Relaxed structures: Nb2W2Mo3C7

The amount of P in Nb2W2Mo3C7 was varied, by putting it in place of one C atom (site 1 of 7) in cells of 42 and 14 atoms. In each cell the atoms and the lattice relaxed.

Nb2W2Mo3C7 (P3m1), relaxed in r2SCAN+SOC:
{"group": "P3m1", "cell": {"a": 2.947, "c": 19.902}, "sites": [["C", "1b", "1/3", "2/3", 0.0701], ["C", "1b", "1/3", "2/3", 0.2097], ["C", "1b", "1/3", "2/3", 0.361], ["C", "1b", "1/3", "2/3", 0.5], ["C", "1b", "1/3", "2/3", 0.6392], ["C", "1b", "1/3", "2/3", 0.7906], ["C", "1b", "1/3", "2/3", 0.9297], ["Mo", "1a", 0, 0, 0.429], ["Mo", "1a", 0, 0, 0.8584], ["Mo", "1a", 0, 0, 0.9997], ["Nb", "1a", 0, 0, 0.2855], ["Nb", "1a", 0, 0, 0.7148], ["W", "1a", 0, 0, 0.1415], ["W", "1a", 0, 0, 0.5708]]}

Nb2W2Mo3C7 (P3m1), relaxed in HSE12:
{"group": "P3m1", "cell": {"a": 2.925, "c": 19.758}, "sites": [["C", "1b", "1/3", "2/3", 0.0696], ["C", "1b", "1/3", "2/3", 0.21], ["C", "1b", "1/3", "2/3", 0.3611], ["C", "1b", "1/3", "2/3", 0.4996], ["C", "1b", "1/3", "2/3", 0.6396], ["C", "1b", "1/3", "2/3", 0.7907], ["C", "1b", "1/3", "2/3", 0.9295], ["Mo", "1a", 0, 0, 0.4289], ["Mo", "1a", 0, 0, 0.8583], ["Mo", "1a", 0, 0, 0.9995], ["Nb", "1a", 0, 0, 0.2857], ["Nb", "1a", 0, 0, 0.715], ["W", "1a", 0, 0, 0.1416], ["W", "1a", 0, 0, 0.5709]]}

P substituting for C (site 1 of 7) in Nb2W2Mo3C7 (P3m1), 4.76% P, relaxed in r2SCAN:
{"group": "P31m", "cell": {"a": 5.135, "c": 20.029}, "sites": [["C", "1a", 0, 0, 0.2114], ["C", "1a", 0, 0, 0.3628], ["C", "1a", 0, 0, 0.5006], ["C", "1a", 0, 0, 0.6387], ["C", "1a", 0, 0, 0.7887], ["C", "1a", 0, 0, 0.9275], ["C", "2b", "1/3", "2/3", 0.0704], ["C", "2b", "1/3", "2/3", 0.2133], ["C", "2b", "1/3", "2/3", 0.3627], ["C", "2b", "1/3", "2/3", 0.5006], ["C", "2b", "1/3", "2/3", 0.6387], ["C", "2b", "1/3", "2/3", 0.7887], ["C", "2b", "1/3", "2/3", 0.926], ["Mo", "3c", 0, 0.6476, 0.9961], ["Mo", "3c", 0, 0.6667, 0.4303], ["Mo", "3c", 0, 0.6678, 0.8559], ["Nb", "3c", 0, 0.6667, 0.7136], ["Nb", "3c", 0, 0.6674, 0.2882], ["P", "1a", 0, 0, 0.0688], ["W", "3c", 0, 0.6518, 0.1451], ["W", "3c", 0, 0.6667, 0.5709]]}

P substituting for C (site 1 of 7) in Nb2W2Mo3C7 (P3m1), 4.76% P, relaxed in PBEsol:
{"group": "P31m", "cell": {"a": 5.1, "c": 19.953}, "sites": [["C", "1a", 0, 0, 0.2115], ["C", "1a", 0, 0, 0.3628], ["C", "1a", 0, 0, 0.5004], ["C", "1a", 0, 0, 0.639], ["C", "1a", 0, 0, 0.7886], ["C", "1a", 0, 0, 0.9277], ["C", "2b", "1/3", "2/3", 0.0703], ["C", "2b", "1/3", "2/3", 0.2138], ["C", "2b", "1/3", "2/3", 0.3626], ["C", "2b", "1/3", "2/3", 0.5004], ["C", "2b", "1/3", "2/3", 0.639], ["C", "2b", "1/3", "2/3", 0.7886], ["C", "2b", "1/3", "2/3", 0.9257], ["Mo", "3c", 0, 0.6473, 0.996], ["Mo", "3c", 0, 0.6667, 0.4303], ["Mo", "3c", 0, 0.6678, 0.8559], ["Nb", "3c", 0, 0.6667, 0.7137], ["Nb", "3c", 0, 0.6675, 0.2883], ["P", "1a", 0, 0, 0.0686], ["W", "3c", 0, 0.6516, 0.1452], ["W", "3c", 0, 0.6667, 0.5709]]}

P substituting for C (site 1 of 7) in Nb2W2Mo3C7 (P3m1), 4.76% P, relaxed in r2SCAN+SOC:
{"group": "P31m", "cell": {"a": 5.135, "c": 20.026}, "sites": [["C", "1a", 0, 0, 0.2114], ["C", "1a", 0, 0, 0.3628], ["C", "1a", 0, 0, 0.5006], ["C", "1a", 0, 0, 0.6387], ["C", "1a", 0, 0, 0.7887], ["C", "1a", 0, 0, 0.9276], ["C", "2b", "1/3", "2/3", 0.0704], ["C", "2b", "1/3", "2/3", 0.2133], ["C", "2b", "1/3", "2/3", 0.3627], ["C", "2b", "1/3", "2/3", 0.5006], ["C", "2b", "1/3", "2/3", 0.6387], ["C", "2b", "1/3", "2/3", 0.7887], ["C", "2b", "1/3", "2/3", 0.926], ["Mo", "3c", 0, 0.6475, 0.9961], ["Mo", "3c", 0, 0.6667, 0.4303], ["Mo", "3c", 0, 0.6678, 0.8559], ["Nb", "3c", 0, 0.6667, 0.7136], ["Nb", "3c", 0, 0.6674, 0.2882], ["P", "1a", 0, 0, 0.0688], ["W", "3c", 0, 0.6517, 0.1451], ["W", "3c", 0, 0.6667, 0.5709]]}

P substituting for C (site 1 of 7) in Nb2W2Mo3C7 (P3m1), 4.76% P, relaxed in HSE06:
{"group": "P31m", "cell": {"a": 5.103, "c": 19.917}, "sites": [["C", "1a", 0, 0, 0.2116], ["C", "1a", 0, 0, 0.3629], ["C", "1a", 0, 0, 0.5002], ["C", "1a", 0, 0, 0.6391], ["C", "1a", 0, 0, 0.7888], ["C", "1a", 0, 0, 0.9276], ["C", "2b", "1/3", "2/3", 0.0699], ["C", "2b", "1/3", "2/3", 0.2136], ["C", "2b", "1/3", "2/3", 0.3628], ["C", "2b", "1/3", "2/3", 0.5003], ["C", "2b", "1/3", "2/3", 0.6391], ["C", "2b", "1/3", "2/3", 0.7888], ["C", "2b", "1/3", "2/3", 0.9259], ["Mo", "3c", 0, 0.6474, 0.9959], ["Mo", "3c", 0, 0.6667, 0.4303], ["Mo", "3c", 0, 0.6677, 0.8559], ["Nb", "3c", 0, 0.6667, 0.7137], ["Nb", "3c", 0, 0.6674, 0.2884], ["P", "1a", 0, 0, 0.0684], ["W", "3c", 0, 0.6519, 0.1451], ["W", "3c", 0, 0.6667, 0.5709]]}

P substituting for C (site 1 of 7) in Nb2W2Mo3C7 (P3m1), 4.76% P, relaxed in HSE12:
{"group": "P31m", "cell": {"a": 5.096, "c": 19.889}, "sites": [["C", "1a", 0, 0, 0.2116], ["C", "1a", 0, 0, 0.3629], ["C", "1a", 0, 0, 0.5002], ["C", "1a", 0, 0, 0.6391], ["C", "1a", 0, 0, 0.7889], ["C", "1a", 0, 0, 0.9276], ["C", "2b", "1/3", "2/3", 0.0698], ["C", "2b", "1/3", "2/3", 0.2136], ["C", "2b", "1/3", "2/3", 0.3628], ["C", "2b", "1/3", "2/3", 0.5002], ["C", "2b", "1/3", "2/3", 0.6391], ["C", "2b", "1/3", "2/3", 0.7889], ["C", "2b", "1/3", "2/3", 0.9259], ["Mo", "3c", 0, 0.6475, 0.9959], ["Mo", "3c", 0, 0.6667, 0.4303], ["Mo", "3c", 0, 0.6677, 0.8559], ["Nb", "3c", 0, 0.6667, 0.7137], ["Nb", "3c", 0, 0.6673, 0.2884], ["P", "1a", 0, 0, 0.0683], ["W", "3c", 0, 0.6519, 0.1451], ["W", "3c", 0, 0.6667, 0.5709]]}

P substituting for C (site 1 of 7) in Nb2W2Mo3C7 (P3m1), 14.3% P, relaxed in r2SCAN:
14
Lattice="2.9833 0 0 -1.4917 2.5836 0 0 0 20.427" pbc="T T T"
P 0 1.722 1.423
W 0 0 3.149
C 0 1.722 4.488
Nb 0 0 6.014
C 0 1.722 7.496
Mo 0 0 8.852
C 0 1.722 10.254
W 0 0 11.66
C 0 1.722 13.017
Nb 0 0 14.511
C 0 1.722 16.026
Mo 0 0 17.366
C 0 1.722 18.784
Mo 0 0 20.162

P substituting for C (site 1 of 7) in Nb2W2Mo3C7 (P3m1), 14.3% P, relaxed in PBEsol:
14
Lattice="2.9615 0 0 -1.4807 2.5647 0 0 0 20.3618" pbc="T T T"
P 0 1.71 1.415
W 0 0 3.147
C 0 1.71 4.489
Nb 0 0 5.999
C 0 1.71 7.473
Mo 0 0 8.825
C 0 1.71 10.22
W 0 0 11.624
C 0 1.71 12.98
Nb 0 0 14.465
C 0 1.71 15.968
Mo 0 0 17.306
C 0 1.71 18.713
Mo 0 0 20.088

P substituting for C (site 1 of 7) in Nb2W2Mo3C7 (P3m1), 14.3% P, relaxed in r2SCAN+SOC:
14
Lattice="2.9829 0 0 -1.4915 2.5833 0 0 0 20.4257" pbc="T T T"
P 0 1.722 1.423
W 0 0 3.149
C 0 1.722 4.487
Nb 0 0 6.014
C 0 1.722 7.495
Mo 0 0 8.851
C 0 1.722 10.254
W 0 0 11.66
C 0 1.722 13.016
Nb 0 0 14.509
C 0 1.722 16.025
Mo 0 0 17.364
C 0 1.722 18.783
Mo 0 0 20.161

P substituting for C (site 1 of 7) in Nb2W2Mo3C7 (P3m1), 14.3% P, relaxed in HSE06:
14
Lattice="2.9641 0 0 -1.4821 2.567 0 0 0 20.3286" pbc="T T T"
P 0 1.711 1.406
W 0 0 3.136
C 0 1.711 4.47
Nb 0 0 5.99
C 0 1.711 7.465
Mo 0 0 8.81
C 0 1.711 10.202
W 0 0 11.606
C 0 1.711 12.96
Nb 0 0 14.442
C 0 1.711 15.952
Mo 0 0 17.28
C 0 1.711 18.689
Mo 0 0 20.057

P substituting for C (site 1 of 7) in Nb2W2Mo3C7 (P3m1), 14.3% P, relaxed in HSE12:
14
Lattice="2.96 0 0 -1.48 2.5635 0 0 0 20.3027" pbc="T T T"
P 0 1.709 1.402
W 0 0 3.13
C 0 1.709 4.461
Nb 0 0 5.982
C 0 1.709 7.457
Mo 0 0 8.798
C 0 1.709 10.188
W 0 0 11.591
C 0 1.709 12.944
Nb 0 0 14.423
C 0 1.709 15.935
Mo 0 0 17.259
C 0 1.709 18.667
Mo 0 0 20.032
